Relaxed structures: ScPt2Ag

In ScPt2Ag, one Sc atom in 8 was replaced by Zr, Hf or Ta. All runs used one cell of 32 atoms, in which the atoms and the lattice relaxed.

ScPt2Ag (I4/mmm), relaxed in PBEsol:
{"group": "I4/mmm", "cell": {"a": 4.063, "c": 7.795}, "sites": [["Ag", "2b", 0, 0, 0.5], ["Pt", "4d", 0, 0.5, 0.25], ["Sc", "2a", 0, 0, 0]]}

ScPt2Ag (I4/mmm), relaxed in HSE06:
{"group": "I4/mmm", "cell": {"a": 4.126, "c": 7.753}, "sites": [["Ag", "2b", 0, 0, 0.5], ["Pt", "4d", 0, 0.5, 0.25], ["Sc", "2a", 0, 0, 0]]}

Zr substituting for Sc in ScPt2Ag (I4/mmm), 1 in 8, relaxed in r2SCAN:
{"group": "I4/mmm", "cell": {"a": 8.24, "c": 15.571}, "sites": [["Ag", "4d", 0, 0.5, 0.25], ["Ag", "4e", 0, 0, 0.2496], ["Ag", "8h", 0.2483, 0.2483, 0.5], ["Pt", "16n", 0, 0.2499, 0.3747], ["Pt", "16n", 0, 0.2511, 0.1242], ["Sc", "2b", 0, 0, 0.5], ["Sc", "4c", 0, 0.5, 0], ["Sc", "8f", 0.25, 0.25, 0.25], ["Zr", "2a", 0, 0, 0]]}

Zr substituting for Sc in ScPt2Ag (I4/mmm), 1 in 8, relaxed in PBEsol:
{"group": "I4/mmm", "cell": {"a": 8.138, "c": 15.589}, "sites": [["Ag", "4d", 0, 0.5, 0.25], ["Ag", "4e", 0, 0, 0.2497], ["Ag", "8h", 0.2485, 0.2485, 0.5], ["Pt", "16n", 0, 0.2499, 0.3747], ["Pt", "16n", 0, 0.2511, 0.1243], ["Sc", "2b", 0, 0, 0.5], ["Sc", "4c", 0, 0.5, 0], ["Sc", "8f", 0.25, 0.25, 0.25], ["Zr", "2a", 0, 0, 0]]}

Zr substituting for Sc in ScPt2Ag (I4/mmm), 1 in 8, relaxed in HSE06:
{"group": "I4/mmm", "cell": {"a": 8.244, "c": 15.557}, "sites": [["Ag", "4d", 0, 0.5, 0.25], ["Ag", "4e", 0, 0, 0.2496], ["Ag", "8h", 0.2484, 0.2484, 0.5], ["Pt", "16n", 0, 0.25, 0.3747], ["Pt", "16n", 0, 0.2508, 0.124], ["Sc", "2b", 0, 0, 0.5], ["Sc", "4c", 0, 0.5, 0], ["Sc", "8f", 0.25, 0.25, 0.25], ["Zr", "2a", 0, 0, 0]]}

Hf substituting for Sc in ScPt2Ag (I4/mmm), 1 in 8, relaxed in r2SCAN:
{"group": "I4/mmm", "cell": {"a": 8.241, "c": 15.543}, "sites": [["Ag", "4d", 0, 0.5, 0.25], ["Ag", "4e", 0, 0, 0.2498], ["Ag", "8h", 0.2484, 0.2484, 0.5], ["Hf", "2a", 0, 0, 0], ["Pt", "16n", 0, 0.2501, 0.3747], ["Pt", "16n", 0, 0.2501, 0.1237], ["Sc", "2b", 0, 0, 0.5], ["Sc", "4c", 0, 0.5, 0], ["Sc", "8f", 0.25, 0.25, 0.25]]}

Hf substituting for Sc in ScPt2Ag (I4/mmm), 1 in 8, relaxed in PBEsol:
{"group": "I4/mmm", "cell": {"a": 8.14, "c": 15.563}, "sites": [["Ag", "4d", 0, 0.5, 0.25], ["Ag", "4e", 0, 0, 0.2498], ["Ag", "8h", 0.2485, 0.2485, 0.5], ["Hf", "2a", 0, 0, 0], ["Pt", "16n", 0, 0.25, 0.3747], ["Pt", "16n", 0, 0.2504, 0.1239], ["Sc", "2b", 0, 0, 0.5], ["Sc", "4c", 0, 0.5, 0], ["Sc", "8f", 0.25, 0.25, 0.25]]}

Hf substituting for Sc in ScPt2Ag (I4/mmm), 1 in 8, relaxed in HSE06:
{"group": "I4/mmm", "cell": {"a": 8.247, "c": 15.531}, "sites": [["Ag", "4d", 0, 0.5, 0.25], ["Ag", "4e", 0, 0, 0.2497], ["Ag", "8h", 0.2484, 0.2484, 0.5], ["Hf", "2a", 0, 0, 0], ["Pt", "16n", 0, 0.25, 0.3747], ["Pt", "16n", 0, 0.2502, 0.1236], ["Sc", "2b", 0, 0, 0.5], ["Sc", "4c", 0, 0.5, 0], ["Sc", "8f", 0.25, 0.25, 0.25]]}

Ta substituting for Sc in ScPt2Ag (I4/mmm), 1 in 8, relaxed in r2SCAN:
{"group": "I4/mmm", "cell": {"a": 8.218, "c": 15.536}, "sites": [["Ag", "4d", 0, 0.5, 0.25], ["Ag", "4e", 0, 0, 0.2503], ["Ag", "8h", 0.2484, 0.2484, 0.5], ["Pt", "16n", 0, 0.2478, 0.1216], ["Pt", "16n", 0, 0.2508, 0.3747], ["Sc", "2b", 0, 0, 0.5], ["Sc", "4c", 0, 0.5, 0], ["Sc", "8f", 0.25, 0.25, 0.25], ["Ta", "2a", 0, 0, 0]]}

Ta substituting for Sc in ScPt2Ag (I4/mmm), 1 in 8, relaxed in PBEsol:
{"group": "I4/mmm", "cell": {"a": 8.121, "c": 15.552}, "sites": [["Ag", "4d", 0, 0.5, 0.25], ["Ag", "4e", 0, 0, 0.2504], ["Ag", "8h", 0.2489, 0.2489, 0.5], ["Pt", "16n", 0, 0.2482, 0.1221], ["Pt", "16n", 0, 0.2507, 0.3748], ["Sc", "2b", 0, 0, 0.5], ["Sc", "4c", 0, 0.5, 0], ["Sc", "8f", 0.25, 0.25, 0.25], ["Ta", "2a", 0, 0, 0]]}

Ta substituting for Sc in ScPt2Ag (I4/mmm), 1 in 8, relaxed in HSE06:
{"group": "I4/mmm", "cell": {"a": 8.221, "c": 15.521}, "sites": [["Ag", "4d", 0, 0.5, 0.25], ["Ag", "4e", 0, 0, 0.2502], ["Ag", "8h", 0.2483, 0.2483, 0.5], ["Pt", "16n", 0, 0.2476, 0.1214], ["Pt", "16n", 0, 0.2508, 0.3747], ["Sc", "2b", 0, 0, 0.5], ["Sc", "4c", 0, 0.5, 0], ["Sc", "8f", 0.25, 0.25, 0.25], ["Ta", "2a", 0, 0, 0]]}
